Relaxed structures: Cs2RuCl2Br4

One point defect at a time was put into Cs2RuCl2Br4: Cl vacancy; Cl-on-Br antisite. The perfect cell has 36 atoms. Its lattice was held, and the atoms relaxed.

Cs2RuCl2Br4 (I4/mmm), spin-polarized, relaxed in r2SCAN+rVV10:
{"group": "I4/mmm", "cell": {"a": 7.454, "c": 10.295}, "sites": [["Br", "8h", 0.2384, 0.2384, 0], ["Cl", "4e", 0, 0, 0.225], ["Cs", "4d", 0, 0.5, 0.25], ["Ru", "2a", 0, 0, 0]]}

A neutral Cl vacancy in Cs2RuCl2Br4 (I4/mmm), 36-atom cell, spin-polarized, relaxed in r2SCAN:
{"group": "I4mm", "cell": {"a": 10.776, "c": 20.954}, "sites": [["Br", "8d", 0, 0.227, 0.9968], ["Br", "8d", 0, 0.2339, 0.5001], ["Br", "8d", 0, 0.2658, 0.2483], ["Br", "8d", 0, 0.2658, 0.7508], ["Cl", "2a", 0, 0, 0.1203], ["Cl", "2a", 0, 0, 0.389], ["Cl", "2a", 0, 0, 0.611], ["Cl", "4b", 0, 0.5, 0.1387], ["Cl", "4b", 0, 0.5, 0.3606], ["Cs", "8c", 0.2413, 0.2413, 0.3728], ["Cs", "8c", 0.2463, 0.2463, 0.6253], ["Ru", "2a", 0, 0, 0.015], ["Ru", "2a", 0, 0, 0.5002], ["Ru", "4b", 0, 0.5, 0.2495]]}

A neutral Cl vacancy in Cs2RuCl2Br4 (I4/mmm), 36-atom cell, spin-polarized, relaxed in PBEsol:
{"group": "I4mm", "cell": {"a": 10.306, "c": 21.257}, "sites": [["Br", "8d", 0, 0.2352, 0.998], ["Br", "8d", 0, 0.2404, 0.5001], ["Br", "8d", 0, 0.2594, 0.7508], ["Br", "8d", 0, 0.2594, 0.2483], ["Cl", "2a", 0, 0, 0.1174], ["Cl", "2a", 0, 0, 0.3903], ["Cl", "2a", 0, 0, 0.6101], ["Cl", "4b", 0, 0.5, 0.1398], ["Cl", "4b", 0, 0.5, 0.3591], ["Cs", "8c", 0.2411, 0.2411, 0.3731], ["Cs", "8c", 0.2457, 0.2457, 0.6252], ["Ru", "2a", 0, 0, 0.0134], ["Ru", "2a", 0, 0, 0.5006], ["Ru", "4b", 0, 0.5, 0.2491]]}

A neutral Cl vacancy in Cs2RuCl2Br4 (I4/mmm), 36-atom cell, spin-polarized, relaxed in r2SCAN+rVV10:
{"group": "I4mm", "cell": {"a": 10.542, "c": 20.59}, "sites": [["Br", "8d", 0, 0.2315, 0.9972], ["Br", "8d", 0, 0.2386, 0.4997], ["Br", "8d", 0, 0.2612, 0.7507], ["Br", "8d", 0, 0.2612, 0.2483], ["Cl", "2a", 0, 0, 0.1227], ["Cl", "2a", 0, 0, 0.3867], ["Cl", "2a", 0, 0, 0.6125], ["Cl", "4b", 0, 0.5, 0.1365], ["Cl", "4b", 0, 0.5, 0.3625], ["Cs", "8c", 0.2428, 0.2428, 0.3728], ["Cs", "8c", 0.2468, 0.2468, 0.6251], ["Ru", "2a", 0, 0, 0.0158], ["Ru", "2a", 0, 0, 0.4997], ["Ru", "4b", 0, 0.5, 0.2493]]}

A neutral Cl-on-Br antisite in Cs2RuCl2Br4 (I4/mmm), 36-atom cell, spin-polarized, relaxed in r2SCAN:
{"group": "Imm2", "cell": {"a": 10.776, "b": 20.954, "c": 10.776}, "sites": [["Br", "2a", 0, 0, 0.7674], ["Br", "2b", 0, 0.5, 0.2338], ["Br", "2b", 0, 0.5, 0.7664], ["Br", "4c", 0.2336, 0, 0.0003], ["Br", "4c", 0.2339, 0.5, 0.0005], ["Br", "4d", 0, 0.2502, 0.2671], ["Br", "4d", 0, 0.2511, 0.7337], ["Br", "8e", 0.2337, 0.2503, 0.5005], ["Cl", "2a", 0, 0, 0.2207], ["Cl", "4d", 0, 0.1106, 0.0004], ["Cl", "4d", 0, 0.1395, 0.5018], ["Cl", "4d", 0, 0.3613, 0.499], ["Cl", "4d", 0, 0.3895, 0], ["Cs", "8e", 0.2459, 0.1233, 0.2505], ["Cs", "8e", 0.2498, 0.1251, 0.7501], ["Ru", "2a", 0, 0, 0.0003], ["Ru", "2b", 0, 0.5, 0.0001], ["Ru", "4d", 0, 0.2506, 0.5006]]}

A neutral Cl-on-Br antisite in Cs2RuCl2Br4 (I4/mmm), 36-atom cell, spin-polarized, relaxed in PBEsol:
{"group": "Imm2", "cell": {"a": 10.306, "b": 21.257, "c": 10.306}, "sites": [["Br", "2a", 0, 0, 0.76], ["Br", "2b", 0, 0.5, 0.2403], ["Br", "2b", 0, 0.5, 0.7601], ["Br", "4c", 0.2402, 0, 0.9999], ["Br", "4c", 0.2405, 0.5, 0.0001], ["Br", "4d", 0, 0.25, 0.2607], ["Br", "4d", 0, 0.251, 0.741], ["Br", "8e", 0.2401, 0.2502, 0.5007], ["Cl", "2a", 0, 0, 0.2256], ["Cl", "4d", 0, 0.1095, 0.9997], ["Cl", "4d", 0, 0.1409, 0.5017], ["Cl", "4d", 0, 0.3598, 0.5001], ["Cl", "4d", 0, 0.3907, 0.0002], ["Cs", "8e", 0.2465, 0.1236, 0.2505], ["Cs", "8e", 0.25, 0.3747, 0.2502], ["Ru", "2a", 0, 0, 0.9992], ["Ru", "2b", 0, 0.5, 0.0003], ["Ru", "4d", 0, 0.2505, 0.501]]}

A neutral Cl-on-Br antisite in Cs2RuCl2Br4 (I4/mmm), 36-atom cell, spin-polarized, relaxed in r2SCAN+rVV10:
{"group": "Imm2", "cell": {"a": 10.542, "b": 20.59, "c": 10.542}, "sites": [["Br", "2a", 0, 0, 0.7629], ["Br", "2b", 0, 0.5, 0.2383], ["Br", "2b", 0, 0.5, 0.7616], ["Br", "4c", 0.2382, 0, 0.0002], ["Br", "4c", 0.2386, 0.5, 0.0003], ["Br", "4d", 0, 0.2503, 0.2628], ["Br", "4d", 0, 0.251, 0.7381], ["Br", "8e", 0.2384, 0.2503, 0.5005], ["Cl", "2a", 0, 0, 0.2255], ["Cl", "4d", 0, 0.1126, 0.0004], ["Cl", "4d", 0, 0.1374, 0.5019], ["Cl", "4d", 0, 0.3634, 0.4991], ["Cl", "4d", 0, 0.3875, 0.9998], ["Cs", "8e", 0.2459, 0.1232, 0.2506], ["Cs", "8e", 0.2498, 0.1249, 0.7501], ["Ru", "2a", 0, 0, 0.0004], ["Ru", "2b", 0, 0.5, 0.9999], ["Ru", "4d", 0, 0.2506, 0.5006]]}
